Relaxed structures from a DFT study of As on Zr's site in ZrO2 (Pca21)

They can include metastable forms and reference structures, such as a clean host or a free molecule. Learned potentials proposed many of the starting structures, and made any amorphous part.

A periodic cell (AsO64Zr31, charge +1), relaxed in HSE06:
96
Lattice="10.5722 0 0 5.2861 -10.1442 0 5.2861 0 -10.1948" pbc="T T T"
Zr 16.009 -8.937 -10.161
Zr 10.751 -3.921 -10.182
Zr 18.65 -6.326 -10.122
Zr 13.391 -6.224 -10.145
Zr 8.127 -1.266 -10.118
As 10.954 -8.841 -10.031
O 20.197 -9.854 -9.184
O 6.799 -0.033 -8.985
O 14.732 -9.996 -8.898
O 12.039 -5.222 -8.871
O 17.325 -5.23 -8.902
O 9.401 -4.891 -8.878
O 14.672 -4.872 -8.896
O 12.108 -0.111 -8.892
O 11.277 -7.935 -8.48
O 16.598 -7.885 -8.398
O 13.957 -7.257 -8.367
O 6.078 -2.797 -8.446
O 11.352 -2.82 -8.441
O 8.698 -2.209 -8.369
O 13.983 -2.124 -8.379
O 8.655 -7.232 -8.328
Zr 5.17 -1.143 -7.713
Zr 13.137 -8.939 -7.611
Zr 18.343 -8.888 -7.608
Zr 10.419 -6.219 -7.59
Zr 15.706 -6.232 -7.608
Zr 7.779 -3.888 -7.612
Zr 13.074 -3.832 -7.612
Zr 10.477 -1.187 -7.612
O 9.16 -9.956 -6.46
O 14.446 -9.969 -6.373
O 6.524 -0.162 -6.412
O 6.482 -5.223 -6.347
O 11.771 -5.202 -6.339
O 9.128 -4.909 -6.344
O 14.411 -4.887 -6.34
O 11.796 -0.154 -6.321
O 12.476 -7.904 -5.893
O 12.488 -2.827 -5.857
O 4.581 -2.179 -5.88
O 9.863 -2.213 -5.87
O 7.201 -7.924 -5.835
O 9.846 -7.282 -5.832
O 15.131 -7.287 -5.84
O 7.205 -2.864 -5.849
Zr 10.739 -8.969 -5.114
Zr 16.013 -8.956 -5.066
Zr 8.089 -6.263 -5.061
Zr 13.381 -6.253 -5.071
Zr 5.434 -3.847 -5.077
Zr 8.103 -1.194 -5.102
Zr 13.4 -1.169 -5.102
Zr 10.734 -3.856 -5.039
O 14.654 -9.981 -3.859
O 9.355 -9.969 -3.845
O 6.718 -5.251 -3.796
O 12.032 -5.248 -3.799
O 9.378 -4.941 -3.805
O 14.672 -4.92 -3.791
O 6.71 -0.191 -3.84
O 12.017 -0.201 -3.73
O 3.375 -2.255 -3.354
O 8.676 -2.275 -3.373
O 6.016 -7.924 -3.304
O 11.267 -7.933 -3.333
O 13.951 -7.302 -3.281
O 6.012 -2.866 -3.29
O 11.299 -2.884 -3.27
O 8.609 -7.294 -3.247
Zr 13.009 -8.97 -2.559
Zr 7.772 -3.894 -2.55
Zr 5.078 -1.204 -2.555
Zr 7.71 -8.954 -2.499
Zr 5.134 -6.288 -2.546
Zr 10.404 -6.279 -2.529
Zr 13.053 -3.902 -2.533
Zr 10.338 -1.175 -2.505
O 8.821 -0.104 -1.475
O 8.971 -10.074 -1.27
O 11.759 -5.245 -1.251
O 9.124 -4.912 -1.252
O 6.138 -10.038 -1.178
O 6.489 -5.31 -1.236
O 3.845 -5.07 -1.231
O 6.313 -0.153 -1.247
O 12.481 -7.931 -0.758
O 9.796 -7.318 -0.757
O 7.189 -2.889 -0.775
O 1.9 -2.816 -0.796
O 4.531 -2.303 -0.777
O 9.827 -2.259 -0.755
O 7.182 -7.998 -0.558
O 4.656 -7.606 -0.63
Zr 10.74 -3.882 -0.009
Zr 8.051 -1.218 -0.02

A periodic cell (AsO64Zr31, charge -1), relaxed in HSE06:
96
Lattice="10.5722 0 0 5.2861 -10.1442 0 5.2861 0 -10.1948" pbc="T T T"
Zr 13.404 -6.21 -10.169
Zr 18.644 -6.246 -10.163
Zr 16.031 -3.877 -10.178
Zr 13.382 -1.157 -10.185
As 10.861 -8.561 -10.137
O 14.64 -9.962 -8.928
O 12.011 -5.23 -8.907
O 17.294 -5.25 -8.898
O 9.36 -4.865 -8.906
O 14.659 -4.919 -8.907
O 11.947 -0.188 -8.943
O 19.789 -10.011 -8.838
O 6.775 -0.23 -8.84
O 11.292 -7.868 -8.484
O 16.575 -7.938 -8.386
O 13.93 -7.286 -8.388
O 8.636 -7.241 -8.35
O 5.992 -2.869 -8.373
O 11.29 -2.87 -8.394
O 13.944 -2.254 -8.394
O 8.656 -2.212 -8.367
Zr 13.062 -8.996 -7.65
Zr 18.341 -8.984 -7.677
Zr 10.398 -1.189 -7.674
Zr 5.106 -1.129 -7.691
Zr 15.694 -6.274 -7.625
Zr 10.366 -6.194 -7.62
Zr 7.745 -3.856 -7.641
Zr 13.047 -3.874 -7.627
O 14.422 -9.97 -6.386
O 6.465 -5.239 -6.354
O 9.108 -4.891 -6.356
O 14.394 -4.909 -6.36
O 11.782 -0.175 -6.406
O 6.476 -0.15 -6.356
O 9.139 -9.946 -6.334
O 11.744 -5.228 -6.346
O 12.478 -7.92 -5.867
O 4.565 -2.199 -5.851
O 7.208 -7.935 -5.83
O 9.854 -7.264 -5.842
O 15.13 -7.274 -5.821
O 7.208 -2.864 -5.828
O 12.492 -2.863 -5.829
O 9.863 -2.197 -5.846
Zr 10.727 -8.951 -5.09
Zr 16.035 -8.964 -5.113
Zr 8.083 -6.275 -5.081
Zr 13.368 -6.263 -5.078
Zr 5.436 -3.864 -5.101
Zr 10.726 -3.857 -5.06
Zr 8.103 -1.19 -5.093
Zr 13.392 -1.187 -5.107
O 14.663 -9.961 -3.856
O 12.011 -0.144 -3.893
O 9.365 -9.981 -3.805
O 6.725 -5.243 -3.81
O 12.019 -5.239 -3.806
O 9.373 -4.914 -3.812
O 14.662 -4.895 -3.823
O 6.724 -0.179 -3.824
O 5.997 -7.943 -3.261
O 11.287 -7.931 -3.299
O 8.642 -7.288 -3.278
O 13.943 -7.267 -3.253
O 5.997 -2.867 -3.29
O 11.288 -2.868 -3.264
O 3.358 -2.21 -3.297
O 8.657 -2.238 -3.34
Zr 7.752 -9.019 -2.556
Zr 5.143 -6.232 -2.565
Zr 13.054 -8.981 -2.55
Zr 10.4 -6.266 -2.542
Zr 7.767 -3.865 -2.545
Zr 13.045 -3.877 -2.525
Zr 5.123 -1.184 -2.535
Zr 10.413 -1.149 -2.499
O 14.283 -10.126 -1.399
O 1.407 -0.377 -1.414
O 9.168 -9.922 -1.261
O 11.765 -5.265 -1.261
O 6.503 -5.236 -1.268
O 3.844 -4.907 -1.275
O 9.132 -4.88 -1.264
O 6.445 -0.146 -1.279
O 7.198 -2.856 -0.756
O 4.555 -2.199 -0.751
O 7.183 -7.933 -0.702
O 12.532 -7.943 -0.725
O 9.84 -7.255 -0.734
O 1.954 -2.939 -0.682
O 9.871 -2.217 -0.727
O 4.659 -7.142 -0.62
Zr 10.722 -8.955 -0.005
Zr 5.449 -3.868 -0.005
Zr 2.769 -1.157 -0.016

A periodic cell (AsO64Zr31, net moment 1 μB), relaxed in HSE06:
96
Lattice="10.5722 0 0 5.2861 -10.1442 0 5.2861 0 -10.1948" pbc="T T T"
Zr 13.399 -6.214 -10.16
Zr 18.624 -6.266 -10.146
As 10.868 -8.629 -9.995
O 19.942 -9.878 -8.974
O 14.66 -9.967 -8.933
O 11.998 -5.233 -8.895
O 17.284 -5.237 -8.899
O 9.353 -4.853 -8.904
O 14.639 -4.893 -8.911
O 12.009 -0.157 -8.944
O 6.738 -0.119 -8.92
O 11.257 -7.894 -8.427
O 16.57 -7.919 -8.394
O 13.916 -7.269 -8.368
O 11.296 -2.854 -8.412
O 5.999 -2.844 -8.388
O 8.633 -2.173 -8.366
O 13.936 -2.155 -8.38
O 8.624 -7.213 -8.324
Zr 18.337 -8.944 -7.669
Zr 10.414 -1.184 -7.666
Zr 5.129 -1.131 -7.701
Zr 13.102 -8.983 -7.63
Zr 15.688 -6.252 -7.621
Zr 10.359 -6.156 -7.593
Zr 7.747 -3.847 -7.639
Zr 13.048 -3.846 -7.632
O 14.437 -9.964 -6.386
O 9.149 -9.946 -6.401
O 6.468 -5.231 -6.356
O 9.111 -4.882 -6.353
O 14.395 -4.892 -6.359
O 6.499 -0.156 -6.388
O 11.788 -0.161 -6.407
O 11.756 -5.206 -6.345
O 12.484 -7.918 -5.87
O 4.577 -2.186 -5.861
O 9.869 -2.195 -5.855
O 7.208 -7.934 -5.833
O 9.854 -7.259 -5.825
O 15.136 -7.269 -5.822
O 7.208 -2.866 -5.828
O 12.492 -2.848 -5.842
Zr 10.738 -8.952 -5.102
Zr 16.032 -8.966 -5.109
Zr 8.084 -6.27 -5.074
Zr 13.373 -6.254 -5.077
Zr 5.436 -3.86 -5.095
Zr 8.11 -1.194 -5.098
Zr 13.396 -1.177 -5.125
Zr 10.732 -3.85 -5.045
O 14.658 -9.969 -3.861
O 12.008 -0.159 -3.884
O 9.357 -9.975 -3.836
O 6.714 -5.256 -3.805
O 12.023 -5.243 -3.803
O 9.371 -4.925 -3.811
O 14.665 -4.905 -3.813
O 6.718 -0.186 -3.84
O 5.999 -7.959 -3.255
O 11.281 -7.94 -3.304
O 8.617 -7.292 -3.251
O 13.947 -7.28 -3.256
O 6.003 -2.875 -3.284
O 11.297 -2.878 -3.254
O 3.361 -2.22 -3.316
O 8.665 -2.25 -3.346
Zr 13.051 -8.987 -2.56
Zr 5.142 -6.258 -2.568
Zr 7.771 -3.879 -2.551
Zr 5.112 -1.19 -2.557
Zr 7.737 -9.034 -2.549
Zr 10.392 -6.277 -2.541
Zr 13.054 -3.887 -2.523
Zr 10.412 -1.151 -2.509
O 14.297 -10.113 -1.403
O 1.343 -0.333 -1.371
O 9.156 -9.953 -1.275
O 6.499 -5.28 -1.255
O 11.76 -5.273 -1.26
O 3.855 -4.993 -1.262
O 9.129 -4.892 -1.263
O 6.444 -0.167 -1.285
O 7.203 -2.872 -0.757
O 4.544 -2.23 -0.768
O 12.509 -7.943 -0.735
O 9.803 -7.281 -0.73
O 1.962 -2.942 -0.691
O 9.863 -2.221 -0.73
O 7.138 -8.012 -0.609
O 4.638 -7.313 -0.571
Zr 10.73 -8.963 -0.013
Zr 5.452 -3.884 -0.007
Zr 10.742 -3.881 -0.001
Zr 2.779 -1.169 -0.03
Zr 8.098 -1.164 -0.03

A periodic cell (AsO64Zr31, charge +1), relaxed in DD-RSH-CAM:
96
Lattice="10.5722 0 0 5.2861 -10.1442 0 5.2861 0 -10.1948" pbc="T T T"
Zr 10.751 -3.911 -10.163
Zr 16.023 -3.878 -10.187
Zr 16.012 -8.929 -10.137
Zr 18.644 -6.328 -10.099
Zr 13.387 -6.231 -10.132
Zr 8.128 -1.281 -10.098
As 10.951 -8.829 -10.028
O 20.241 -9.871 -9.197
O 6.835 -0.014 -8.99
O 14.764 -10.022 -8.895
O 12.067 -5.203 -8.864
O 17.35 -5.209 -8.893
O 9.433 -4.916 -8.872
O 14.698 -4.89 -8.883
O 12.144 -0.087 -8.884
O 11.294 -7.916 -8.504
O 6.106 -2.77 -8.47
O 11.377 -2.795 -8.465
O 16.618 -7.859 -8.418
O 13.976 -7.283 -8.394
O 8.726 -2.241 -8.387
O 14.009 -2.146 -8.411
O 8.666 -7.249 -8.336
Zr 5.171 -1.147 -7.71
Zr 13.139 -8.937 -7.603
Zr 18.338 -8.874 -7.581
Zr 10.424 -6.233 -7.573
Zr 15.706 -6.237 -7.591
Zr 7.79 -3.888 -7.591
Zr 13.079 -3.822 -7.601
Zr 10.482 -1.198 -7.594
O 9.139 -9.975 -6.465
O 14.421 -9.989 -6.369
O 6.497 -0.141 -6.417
O 6.451 -5.199 -6.338
O 11.748 -5.18 -6.332
O 9.106 -4.935 -6.335
O 14.383 -4.904 -6.331
O 11.771 -0.133 -6.313
O 12.455 -7.88 -5.922
O 9.827 -7.312 -5.85
O 15.111 -7.309 -5.86
O 7.194 -2.844 -5.867
O 12.473 -2.799 -5.885
O 4.564 -2.202 -5.907
O 9.85 -2.235 -5.885
O 7.18 -7.898 -5.848
Zr 10.738 -8.968 -5.101
Zr 16.007 -8.949 -5.051
Zr 13.375 -6.262 -5.056
Zr 5.431 -3.836 -5.059
Zr 8.1 -1.199 -5.089
Zr 13.395 -1.17 -5.093
Zr 8.086 -6.265 -5.04
Zr 10.734 -3.85 -5.024
O 14.678 -10.001 -3.859
O 9.379 -9.994 -3.848
O 6.743 -5.232 -3.78
O 12.057 -5.228 -3.79
O 9.405 -4.959 -3.795
O 14.696 -4.939 -3.785
O 6.733 -0.169 -3.837
O 12.037 -0.181 -3.72
O 11.287 -7.91 -3.357
O 3.39 -2.279 -3.382
O 8.693 -2.296 -3.393
O 6.025 -7.903 -3.317
O 8.624 -7.316 -3.265
O 13.965 -7.327 -3.3
O 11.316 -2.862 -3.289
O 6.029 -2.838 -3.31
Zr 13.008 -8.968 -2.541
Zr 7.702 -8.947 -2.479
Zr 5.133 -6.292 -2.53
Zr 10.404 -6.288 -2.511
Zr 7.777 -3.886 -2.535
Zr 13.056 -3.896 -2.517
Zr 5.073 -1.209 -2.538
Zr 10.334 -1.177 -2.493
O 8.791 -0.136 -1.48
O 8.929 -10.106 -1.275
O 6.091 -9.997 -1.175
O 6.461 -5.293 -1.221
O 11.728 -5.221 -1.247
O 3.817 -5.097 -1.225
O 9.096 -4.935 -1.245
O 6.28 -0.126 -1.243
O 12.469 -7.906 -0.775
O 9.785 -7.343 -0.774
O 7.174 -2.865 -0.793
O 1.883 -2.795 -0.813
O 4.513 -2.329 -0.798
O 9.813 -2.281 -0.773
O 7.166 -7.983 -0.576
O 4.649 -7.625 -0.64
Zr 8.046 -1.225 -0.008

A periodic cell (AsO64Zr31, charge -1), relaxed in DD-RSH-CAM:
96
Lattice="10.5722 0 0 5.2861 -10.1442 0 5.2861 0 -10.1948" pbc="T T T"
Zr 15.999 -8.951 -10.189
Zr 18.642 -6.25 -10.153
Zr 10.732 -3.863 -10.185
Zr 16.029 -3.869 -10.161
Zr 13.377 -1.167 -10.166
As 10.878 -8.507 -10.146
Zr 13.408 -6.208 -10.145
O 14.658 -9.979 -8.917
O 12.038 -5.204 -8.901
O 17.32 -5.231 -8.891
O 9.383 -4.886 -8.901
O 14.689 -4.949 -8.902
O 11.954 -0.174 -8.943
O 19.787 -10.043 -8.813
O 6.794 -0.227 -8.825
O 11.31 -7.829 -8.523
O 16.59 -7.917 -8.41
O 8.646 -7.264 -8.375
O 13.945 -7.315 -8.41
O 6.008 -2.854 -8.389
O 11.304 -2.846 -8.417
O 13.962 -2.293 -8.426
O 8.675 -2.236 -8.394
Zr 18.343 -8.988 -7.667
Zr 10.398 -1.195 -7.659
Zr 5.11 -1.139 -7.681
Zr 13.061 -8.997 -7.638
Zr 15.694 -6.286 -7.608
Zr 10.366 -6.203 -7.604
Zr 13.049 -3.871 -7.611
Zr 7.752 -3.848 -7.629
O 14.392 -9.99 -6.382
O 9.082 -4.916 -6.355
O 14.364 -4.931 -6.35
O 11.755 -0.151 -6.408
O 9.119 -9.962 -6.311
O 6.434 -5.219 -6.347
O 11.713 -5.204 -6.339
O 6.443 -0.128 -6.348
O 7.19 -7.91 -5.851
O 12.463 -7.901 -5.891
O 9.84 -7.288 -5.862
O 7.192 -2.841 -5.85
O 12.478 -2.84 -5.85
O 4.55 -2.219 -5.875
O 9.845 -2.222 -5.867
O 15.114 -7.301 -5.84
Zr 16.034 -8.964 -5.097
Zr 10.724 -8.945 -5.074
Zr 8.085 -6.283 -5.068
Zr 13.36 -6.274 -5.063
Zr 5.435 -3.856 -5.09
Zr 8.101 -1.196 -5.078
Zr 13.386 -1.195 -5.089
Zr 10.725 -3.849 -5.043
O 12.043 -0.111 -3.895
O 9.39 -9.995 -3.786
O 14.691 -9.988 -3.849
O 6.746 -5.23 -3.801
O 12.046 -5.218 -3.795
O 9.4 -4.933 -3.807
O 14.689 -4.912 -3.82
O 6.75 -0.161 -3.814
O 8.671 -2.262 -3.365
O 6.016 -7.923 -3.278
O 11.304 -7.908 -3.318
O 8.657 -7.316 -3.302
O 13.962 -7.287 -3.273
O 6.014 -2.845 -3.311
O 11.298 -2.838 -3.283
O 3.371 -2.228 -3.316
Zr 5.149 -6.232 -2.56
Zr 7.761 -9.023 -2.546
Zr 13.057 -8.974 -2.534
Zr 10.402 -6.271 -2.529
Zr 7.773 -3.863 -2.531
Zr 13.046 -3.865 -2.506
Zr 5.124 -1.192 -2.518
Zr 10.409 -1.156 -2.473
O 1.4 -0.373 -1.415
O 8.969 -0.011 -1.393
O 6.48 -5.214 -1.264
O 11.739 -5.248 -1.252
O 3.822 -4.922 -1.274
O 9.109 -4.896 -1.254
O 6.42 -0.125 -1.276
O 9.15 -9.93 -1.243
O 9.824 -7.275 -0.755
O 7.179 -2.83 -0.781
O 4.543 -2.217 -0.768
O 7.162 -7.911 -0.719
O 12.525 -7.923 -0.745
O 1.939 -2.925 -0.695
O 9.856 -2.236 -0.745
O 4.665 -7.138 -0.631
Zr 2.762 -1.161 -0.007

A periodic cell (AsO64Zr31, net moment 1 μB), relaxed in DD-RSH-CAM:
96
Lattice="10.5722 0 0 5.2861 -10.1442 0 5.2861 0 -10.1948" pbc="T T T"
Zr 16.01 -8.955 -10.19
Zr 10.733 -3.876 -10.185
Zr 16.026 -3.877 -10.182
Zr 18.62 -6.277 -10.13
Zr 13.391 -6.221 -10.138
As 10.871 -8.603 -9.99
O 19.973 -9.879 -8.969
O 14.685 -9.982 -8.92
O 12.025 -5.207 -8.882
O 17.307 -5.216 -8.893
O 9.375 -4.867 -8.893
O 14.664 -4.916 -8.903
O 6.772 -0.1 -8.906
O 12.036 -0.134 -8.939
O 11.264 -7.865 -8.451
O 16.585 -7.893 -8.418
O 13.931 -7.29 -8.389
O 6.017 -2.816 -8.415
O 11.314 -2.83 -8.434
O 8.652 -2.199 -8.392
O 13.957 -2.176 -8.404
O 8.63 -7.223 -8.339
Zr 18.341 -8.933 -7.659
Zr 10.417 -1.19 -7.654
Zr 5.135 -1.125 -7.694
Zr 13.104 -8.977 -7.611
Zr 15.693 -6.259 -7.604
Zr 10.356 -6.163 -7.575
Zr 7.749 -3.839 -7.629
Zr 13.053 -3.838 -7.615
O 9.122 -9.964 -6.393
O 14.411 -9.986 -6.375
O 14.365 -4.913 -6.351
O 6.475 -0.134 -6.378
O 11.76 -0.138 -6.402
O 6.438 -5.209 -6.346
O 11.722 -5.182 -6.335
O 9.08 -4.91 -6.349
O 7.19 -7.911 -5.856
O 12.47 -7.897 -5.888
O 7.193 -2.843 -5.853
O 12.476 -2.822 -5.866
O 4.563 -2.205 -5.891
O 9.85 -2.222 -5.879
O 9.836 -7.277 -5.842
O 15.118 -7.294 -5.846
Zr 16.03 -8.959 -5.092
Zr 10.733 -8.945 -5.093
Zr 8.077 -6.283 -5.054
Zr 13.37 -6.264 -5.061
Zr 5.431 -3.852 -5.086
Zr 8.108 -1.205 -5.078
Zr 13.399 -1.183 -5.116
Zr 10.728 -3.843 -5.029
O 14.689 -9.996 -3.855
O 12.045 -0.132 -3.886
O 9.384 -9.997 -3.824
O 6.737 -5.241 -3.79
O 12.052 -5.222 -3.797
O 9.396 -4.945 -3.803
O 14.695 -4.926 -3.807
O 6.744 -0.165 -3.832
O 8.678 -2.282 -3.37
O 6.015 -7.938 -3.27
O 11.296 -7.918 -3.33
O 8.634 -7.313 -3.273
O 13.965 -7.3 -3.274
O 6.02 -2.854 -3.311
O 11.317 -2.854 -3.28
O 3.378 -2.241 -3.339
Zr 5.145 -6.262 -2.551
Zr 7.742 -9.029 -2.536
Zr 13.052 -8.98 -2.547
Zr 10.396 -6.286 -2.523
Zr 7.772 -3.875 -2.533
Zr 13.06 -3.884 -2.51
Zr 5.12 -1.2 -2.541
Zr 10.417 -1.162 -2.491
O 1.34 -0.331 -1.375
O 8.975 -0.008 -1.419
O 9.136 -9.971 -1.265
O 11.734 -5.254 -1.251
O 3.826 -5.013 -1.258
O 9.101 -4.914 -1.251
O 6.419 -0.146 -1.278
O 6.473 -5.264 -1.239
O 12.492 -7.923 -0.761
O 7.186 -2.848 -0.778
O 4.528 -2.252 -0.792
O 9.847 -2.248 -0.756
O 9.787 -7.299 -0.749
O 1.942 -2.922 -0.716
O 7.114 -8.005 -0.616
O 4.629 -7.339 -0.581
Zr 2.77 -1.17 -0.015
Zr 8.093 -1.171 -0.015
